Relaxed structures: Mg2La3C

In Mg2La3C, a fraction x of the C atoms was replaced by B. Every composition used one cell of 12 atoms with 2 of these sites, and the atoms and the lattice relaxed.

Mg2La3C (P2/m), relaxed in PBEsol (GPAW):
{"group": "P2/m", "cell": {"a": 5.34, "b": 3.556, "c": 8.929, "beta": 107.34}, "sites": [["C", "1d", 0.5, 0, 0], ["La", "1a", 0, 0, 0], ["La", "2n", 0.3933, 0.5, 0.7865], ["Mg", "2m", 0.2024, 0, 0.405]]}

Mg2La3C (P2/m), relaxed in r2SCAN (VASP):
{"group": "P2/m", "cell": {"a": 5.411, "b": 3.631, "c": 9.066, "beta": 107.34}, "sites": [["C", "1d", 0.5, 0, 0], ["La", "1a", 0, 0, 0], ["La", "2n", 0.3938, 0.5, 0.7877], ["Mg", "2m", 0.2035, 0, 0.4072]]}

Mg4La6BC (C2/m), relaxed in r2SCAN (VASP):
{"group": "C2/m", "cell": {"a": 10.938, "b": 7.398, "c": 9.021, "beta": 107.66}, "sites": [["B", "2a", 0, 0, 0], ["C", "2b", 0, 0.5, 0], ["La", "4i", 0.2413, 0.5, 0.9978], ["La", "8j", 0.0551, 0.2592, 0.2203], ["Mg", "4i", 0.148, 0, 0.5941], ["Mg", "4i", 0.1485, 0.5, 0.5916]]}

Mg2La3B (P2/m), relaxed in PBEsol (GPAW):
{"group": "P2/m", "cell": {"a": 5.48, "b": 3.471, "c": 9.145, "beta": 107.35}, "sites": [["B", "1d", 0.5, 0, 0], ["La", "1a", 0, 0, 0], ["La", "2n", 0.384, 0.5, 0.7675], ["Mg", "2m", 0.2011, 0, 0.4028]]}

Mg2La3B (P2/m), relaxed in r2SCAN (VASP):
{"group": "P2/m", "cell": {"a": 5.576, "b": 3.552, "c": 9.275, "beta": 107.46}, "sites": [["B", "1d", 0.5, 0, 0], ["La", "1a", 0, 0, 0], ["La", "2n", 0.3841, 0.5, 0.7679], ["Mg", "2m", 0.2018, 0, 0.4042]]}
